Relaxed structures: Ge2N2O

A uniaxial stress strained Ge2N2O along [001]. Positive strain is tensile. The atoms and the rest of the lattice relaxed, so that the only stress is the imposed one.

Ge2N2O (Cmc21), relaxed in vdW-DF-C09 (SIESTA):
{"group": "Cmc2_1", "cell": {"a": 9.308, "b": 5.699, "c": 5.125}, "sites": [["Ge", "8b", 0.171, 0.1605, 0.3825], ["N", "8b", 0.192, 0.1381, 0.7413], ["O", "4a", 0, 0.2751, 0.2804]]}

Ge2N2O (Cmc21), -0.5% uniaxial strain along [001], relaxed in r2SCAN (VASP):
{"group": "Cmc2_1", "cell": {"a": 9.347, "b": 5.784, "c": 5.105}, "sites": [["Ge", "8b", 0.1749, 0.1544, 0.3821], ["N", "8b", 0.2078, 0.1287, 0.7326], ["O", "4a", 0, 0.2408, 0.2986]]}

Ge2N2O (Cmc21), -0.5% uniaxial strain along [001], relaxed in PBEsol (GPAW):
{"group": "Cmc2_1", "cell": {"a": 9.382, "b": 5.796, "c": 5.117}, "sites": [["Ge", "8b", 0.1736, 0.1561, 0.3826], ["N", "8b", 0.2039, 0.1306, 0.7359], ["O", "4a", 0, 0.2511, 0.2909]]}

Ge2N2O (Cmc21), -0.5% uniaxial strain along [001], relaxed in vdW-DF-C09 (SIESTA):
{"group": "Cmc2_1", "cell": {"a": 9.32, "b": 5.693, "c": 5.099}, "sites": [["Ge", "8b", 0.1706, 0.1615, 0.3822], ["N", "8b", 0.1914, 0.1381, 0.7424], ["O", "4a", 0, 0.2764, 0.2788]]}

Ge2N2O (Cmc21), -1% uniaxial strain along [001], relaxed in r2SCAN (VASP):
{"group": "Cmc2_1", "cell": {"a": 9.355, "b": 5.785, "c": 5.079}, "sites": [["Ge", "8b", 0.1745, 0.1549, 0.3819], ["N", "8b", 0.2072, 0.1289, 0.7337], ["O", "4a", 0, 0.2416, 0.2968]]}

Ge2N2O (Cmc21), -1% uniaxial strain along [001], relaxed in PBEsol (GPAW):
{"group": "Cmc2_1", "cell": {"a": 9.389, "b": 5.797, "c": 5.091}, "sites": [["Ge", "8b", 0.1732, 0.1566, 0.3824], ["N", "8b", 0.2033, 0.1309, 0.7371], ["O", "4a", 0, 0.2518, 0.289]]}

Ge2N2O (Cmc21), -1% uniaxial strain along [001], relaxed in vdW-DF-C09 (SIESTA):
{"group": "Cmc2_1", "cell": {"a": 9.328, "b": 5.691, "c": 5.073}, "sites": [["Ge", "8b", 0.1702, 0.1623, 0.3819], ["N", "8b", 0.1909, 0.1382, 0.7434], ["O", "4a", 0, 0.2774, 0.2773]]}

Ge2N2O (Cmc21), -1.5% uniaxial strain along [001], relaxed in r2SCAN (VASP):
{"group": "Cmc2_1", "cell": {"a": 9.365, "b": 5.784, "c": 5.053}, "sites": [["Ge", "8b", 0.1741, 0.1555, 0.3817], ["N", "8b", 0.2066, 0.1291, 0.7347], ["O", "4a", 0, 0.2427, 0.2951]]}

Ge2N2O (Cmc21), -1.5% uniaxial strain along [001], relaxed in PBEsol (GPAW):
{"group": "Cmc2_1", "cell": {"a": 9.398, "b": 5.8, "c": 5.066}, "sites": [["Ge", "8b", 0.1729, 0.157, 0.3822], ["N", "8b", 0.2028, 0.1311, 0.7382], ["O", "4a", 0, 0.2521, 0.2873]]}

Ge2N2O (Cmc21), -1.5% uniaxial strain along [001], relaxed in vdW-DF-C09 (SIESTA):
{"group": "Cmc2_1", "cell": {"a": 9.338, "b": 5.691, "c": 5.048}, "sites": [["Ge", "8b", 0.1699, 0.1628, 0.3817], ["N", "8b", 0.1905, 0.1384, 0.7445], ["O", "4a", 0, 0.2779, 0.2757]]}

Ge2N2O (Cmc21), -1.5% uniaxial strain along [001], other dimensions held, relaxed in r2SCAN (VASP):
{"group": "Cmc2_1", "cell": {"a": 9.339, "b": 5.782, "c": 5.053}, "sites": [["Ge", "8b", 0.1741, 0.1554, 0.3818], ["N", "8b", 0.206, 0.1295, 0.7351], ["O", "4a", 0, 0.2436, 0.2942]]}

Ge2N2O (Cmc21), -1.5% uniaxial strain along [001], other dimensions held, relaxed in PBEsol (GPAW):
{"group": "Cmc2_1", "cell": {"a": 9.375, "b": 5.795, "c": 5.066}, "sites": [["Ge", "8b", 0.1729, 0.1571, 0.3822], ["N", "8b", 0.2022, 0.1313, 0.7384], ["O", "4a", 0, 0.2536, 0.2868]]}

Ge2N2O (Cmc21), -1.5% uniaxial strain along [001], other dimensions held, relaxed in vdW-DF-C09 (SIESTA):
{"group": "Cmc2_1", "cell": {"a": 9.308, "b": 5.699, "c": 5.048}, "sites": [["Ge", "8b", 0.1701, 0.1625, 0.3817], ["N", "8b", 0.1903, 0.1384, 0.7446], ["O", "4a", 0, 0.2782, 0.2755]]}
